Relaxed structures: HfNb3C4

In HfNb3C4, one Nb atom in 12 (site 1 of 2) was replaced by Sc, Ti or Ta. All runs used one cell of 32 atoms, in which the atoms and the lattice relaxed.

HfNb3C4 (Cmmm), relaxed in PBEsol:
{"group": "Cmmm", "cell": {"a": 6.35, "b": 8.97, "c": 3.169}, "sites": [["C", "4h", 0.2456, 0.5, 0.5], ["C", "4i", 0, 0.2522, 0], ["Hf", "2a", 0, 0, 0], ["Nb", "2b", 0, 0.5, 0], ["Nb", "4f", 0.25, 0.25, 0.5]]}

HfNb3C4 (Cmmm), relaxed in r2SCAN+D3(BJ):
{"group": "Cmmm", "cell": {"a": 6.374, "b": 9.002, "c": 3.181}, "sites": [["C", "4h", 0.246, 0.5, 0.5], ["C", "4i", 0, 0.252, 0], ["Hf", "2a", 0, 0, 0], ["Nb", "2b", 0, 0.5, 0], ["Nb", "4f", 0.25, 0.25, 0.5]]}

HfNb3C4 (Cmmm), relaxed in HSE06:
{"group": "Cmmm", "cell": {"a": 6.365, "b": 8.986, "c": 3.175}, "sites": [["C", "4h", 0.245, 0.5, 0.5], ["C", "4i", 0, 0.2526, 0], ["Hf", "2a", 0, 0, 0], ["Nb", "2b", 0, 0.5, 0], ["Nb", "4f", 0.25, 0.25, 0.5]]}

Sc substituting for Nb (site 1 of 2) in HfNb3C4 (Cmmm), 1 in 12, relaxed in r2SCAN:
{"group": "Immm", "cell": {"a": 6.395, "b": 9.048, "c": 12.798}, "sites": [["C", "4g", 0, 0.2526, 0], ["C", "4h", 0, 0.2503, 0.5], ["C", "8l", 0, 0.2514, 0.2499], ["C", "8m", 0.2451, 0.5, 0.1242], ["C", "8m", 0.2487, 0.5, 0.3728], ["Hf", "2a", 0, 0, 0], ["Hf", "2c", 0, 0, 0.5], ["Hf", "4i", 0, 0, 0.2525], ["Nb", "2d", 0, 0.5, 0], ["Nb", "4j", 0, 0.5, 0.2488], ["Nb", "16o", 0.2496, 0.2523, 0.3748], ["Sc", "2b", 0, 0.5, 0.5]]}

Sc substituting for Nb (site 1 of 2) in HfNb3C4 (Cmmm), 1 in 12, relaxed in PBEsol:
{"group": "Immm", "cell": {"a": 6.35, "b": 8.981, "c": 12.707}, "sites": [["C", "4g", 0, 0.2527, 0], ["C", "4h", 0, 0.2507, 0.5], ["C", "8l", 0, 0.2516, 0.25], ["C", "8m", 0.245, 0.5, 0.1243], ["C", "8m", 0.248, 0.5, 0.373], ["Hf", "2a", 0, 0, 0], ["Hf", "2c", 0, 0, 0.5], ["Hf", "4i", 0, 0, 0.2523], ["Nb", "2d", 0, 0.5, 0], ["Nb", "4j", 0, 0.5, 0.2491], ["Nb", "16o", 0.2497, 0.2517, 0.3749], ["Sc", "2b", 0, 0.5, 0.5]]}

Sc substituting for Nb (site 1 of 2) in HfNb3C4 (Cmmm), 1 in 12, relaxed in r2SCAN+D3(BJ):
{"group": "Immm", "cell": {"a": 6.374, "b": 9.016, "c": 12.754}, "sites": [["C", "4g", 0, 0.2526, 0], ["C", "4h", 0, 0.2504, 0.5], ["C", "8l", 0, 0.2514, 0.2499], ["C", "8m", 0.2452, 0.5, 0.1243], ["C", "8m", 0.2486, 0.5, 0.3729], ["Hf", "2a", 0, 0, 0], ["Hf", "2c", 0, 0, 0.5], ["Hf", "4i", 0, 0, 0.2525], ["Nb", "2d", 0, 0.5, 0], ["Nb", "4j", 0, 0.5, 0.2489], ["Nb", "16o", 0.2496, 0.2522, 0.3748], ["Sc", "2b", 0, 0.5, 0.5]]}

Sc substituting for Nb (site 1 of 2) in HfNb3C4 (Cmmm), 1 in 12, relaxed in HSE06:
{"group": "Immm", "cell": {"a": 6.364, "b": 9.004, "c": 12.736}, "sites": [["C", "4g", 0, 0.2532, 0], ["C", "4h", 0, 0.2508, 0.5], ["C", "8l", 0, 0.2518, 0.2499], ["C", "8m", 0.2441, 0.5, 0.1242], ["C", "8m", 0.2477, 0.5, 0.3728], ["Hf", "2a", 0, 0, 0], ["Hf", "2c", 0, 0, 0.5], ["Hf", "4i", 0, 0, 0.2526], ["Nb", "2d", 0, 0.5, 0], ["Nb", "4j", 0, 0.5, 0.2488], ["Nb", "16o", 0.2497, 0.2522, 0.3746], ["Sc", "2b", 0, 0.5, 0.5]]}

Ti substituting for Nb (site 1 of 2) in HfNb3C4 (Cmmm), 1 in 12, relaxed in r2SCAN:
{"group": "Immm", "cell": {"a": 6.379, "b": 9.019, "c": 12.748}, "sites": [["C", "4g", 0, 0.2523, 0], ["C", "4h", 0, 0.255, 0.5], ["C", "8l", 0, 0.2516, 0.2499], ["C", "8m", 0.2434, 0.5, 0.3761], ["C", "8m", 0.2461, 0.5, 0.1248], ["Hf", "2a", 0, 0, 0], ["Hf", "2c", 0, 0, 0.5], ["Hf", "4i", 0, 0, 0.2506], ["Nb", "2d", 0, 0.5, 0], ["Nb", "4j", 0, 0.5, 0.2499], ["Nb", "16o", 0.249, 0.2519, 0.3752], ["Ti", "2b", 0, 0.5, 0.5]]}

Ti substituting for Nb (site 1 of 2) in HfNb3C4 (Cmmm), 1 in 12, relaxed in PBEsol:
{"group": "Immm", "cell": {"a": 6.333, "b": 8.956, "c": 12.658}, "sites": [["C", "4g", 0, 0.2524, 0], ["C", "4h", 0, 0.2551, 0.5], ["C", "8l", 0, 0.2519, 0.2499], ["C", "8m", 0.2428, 0.5, 0.3763], ["C", "8m", 0.2458, 0.5, 0.1249], ["Hf", "2a", 0, 0, 0], ["Hf", "2c", 0, 0, 0.5], ["Hf", "4i", 0, 0, 0.2502], ["Nb", "2d", 0, 0.5, 0], ["Nb", "4j", 0, 0.5, 0.2501], ["Nb", "16o", 0.249, 0.2514, 0.3753], ["Ti", "2b", 0, 0.5, 0.5]]}

Ti substituting for Nb (site 1 of 2) in HfNb3C4 (Cmmm), 1 in 12, relaxed in r2SCAN+D3(BJ):
{"group": "Immm", "cell": {"a": 6.357, "b": 8.988, "c": 12.704}, "sites": [["C", "4g", 0, 0.2523, 0], ["C", "4h", 0, 0.255, 0.5], ["C", "8l", 0, 0.2516, 0.2498], ["C", "8m", 0.2433, 0.5, 0.3762], ["C", "8m", 0.2461, 0.5, 0.1248], ["Hf", "2a", 0, 0, 0], ["Hf", "2c", 0, 0, 0.5], ["Hf", "4i", 0, 0, 0.2505], ["Nb", "2d", 0, 0.5, 0], ["Nb", "4j", 0, 0.5, 0.2499], ["Nb", "16o", 0.249, 0.2517, 0.3752], ["Ti", "2b", 0, 0.5, 0.5]]}

Ti substituting for Nb (site 1 of 2) in HfNb3C4 (Cmmm), 1 in 12, relaxed in HSE06:
{"group": "Immm", "cell": {"a": 6.347, "b": 8.972, "c": 12.685}, "sites": [["C", "4g", 0, 0.2529, 0], ["C", "4h", 0, 0.2558, 0.5], ["C", "8l", 0, 0.252, 0.2498], ["C", "8m", 0.2421, 0.5, 0.3763], ["C", "8m", 0.2451, 0.5, 0.1248], ["Hf", "2a", 0, 0, 0], ["Hf", "2c", 0, 0, 0.5], ["Hf", "4i", 0, 0, 0.2505], ["Nb", "2d", 0, 0.5, 0], ["Nb", "4j", 0, 0.5, 0.2497], ["Nb", "16o", 0.2491, 0.2516, 0.375], ["Ti", "2b", 0, 0.5, 0.5]]}

Ta substituting for Nb (site 1 of 2) in HfNb3C4 (Cmmm), 1 in 12, relaxed in r2SCAN:
{"group": "Immm", "cell": {"a": 6.394, "b": 9.03, "c": 12.763}, "sites": [["C", "4g", 0, 0.2523, 0], ["C", "4h", 0, 0.2535, 0.5], ["C", "8l", 0, 0.2517, 0.2499], ["C", "8m", 0.2446, 0.5, 0.376], ["C", "8m", 0.2464, 0.5, 0.125], ["Hf", "2a", 0, 0, 0], ["Hf", "2c", 0, 0, 0.5], ["Hf", "4i", 0, 0, 0.2495], ["Nb", "2d", 0, 0.5, 0], ["Nb", "4j", 0, 0.5, 0.2498], ["Nb", "16o", 0.2497, 0.2512, 0.1256], ["Ta", "2b", 0, 0.5, 0.5]]}

Ta substituting for Nb (site 1 of 2) in HfNb3C4 (Cmmm), 1 in 12, relaxed in PBEsol:
{"group": "Immm", "cell": {"a": 6.349, "b": 8.968, "c": 12.674}, "sites": [["C", "4g", 0, 0.2523, 0], ["C", "4h", 0, 0.2533, 0.5], ["C", "8l", 0, 0.252, 0.2499], ["C", "8m", 0.2445, 0.5, 0.3757], ["C", "8m", 0.2459, 0.5, 0.125], ["Hf", "2a", 0, 0, 0], ["Hf", "2c", 0, 0, 0.5], ["Hf", "4i", 0, 0, 0.2496], ["Nb", "2d", 0, 0.5, 0], ["Nb", "4j", 0, 0.5, 0.2498], ["Nb", "16o", 0.2497, 0.2509, 0.1254], ["Ta", "2b", 0, 0.5, 0.5]]}

Ta substituting for Nb (site 1 of 2) in HfNb3C4 (Cmmm), 1 in 12, relaxed in r2SCAN+D3(BJ):
{"group": "Immm", "cell": {"a": 6.372, "b": 9.0, "c": 12.72}, "sites": [["C", "4g", 0, 0.2522, 0], ["C", "4h", 0, 0.2535, 0.5], ["C", "8l", 0, 0.2517, 0.2499], ["C", "8m", 0.2446, 0.5, 0.376], ["C", "8m", 0.2464, 0.5, 0.125], ["Hf", "2a", 0, 0, 0], ["Hf", "2c", 0, 0, 0.5], ["Hf", "4i", 0, 0, 0.2495], ["Nb", "2d", 0, 0.5, 0], ["Nb", "4j", 0, 0.5, 0.2498], ["Nb", "16o", 0.2497, 0.2511, 0.1255], ["Ta", "2b", 0, 0.5, 0.5]]}

Ta substituting for Nb (site 1 of 2) in HfNb3C4 (Cmmm), 1 in 12, relaxed in HSE06:
{"group": "Immm", "cell": {"a": 6.365, "b": 8.985, "c": 12.7}, "sites": [["C", "4g", 0, 0.2528, 0], ["C", "4h", 0, 0.2536, 0.5], ["C", "8l", 0, 0.2522, 0.2499], ["C", "8m", 0.244, 0.5, 0.3758], ["C", "8m", 0.2454, 0.5, 0.125], ["Hf", "2a", 0, 0, 0], ["Hf", "2c", 0, 0, 0.5], ["Hf", "4i", 0, 0, 0.2496], ["Nb", "2d", 0, 0.5, 0], ["Nb", "4j", 0, 0.5, 0.2497], ["Nb", "16o", 0.2496, 0.2512, 0.1256], ["Ta", "2b", 0, 0.5, 0.5]]}
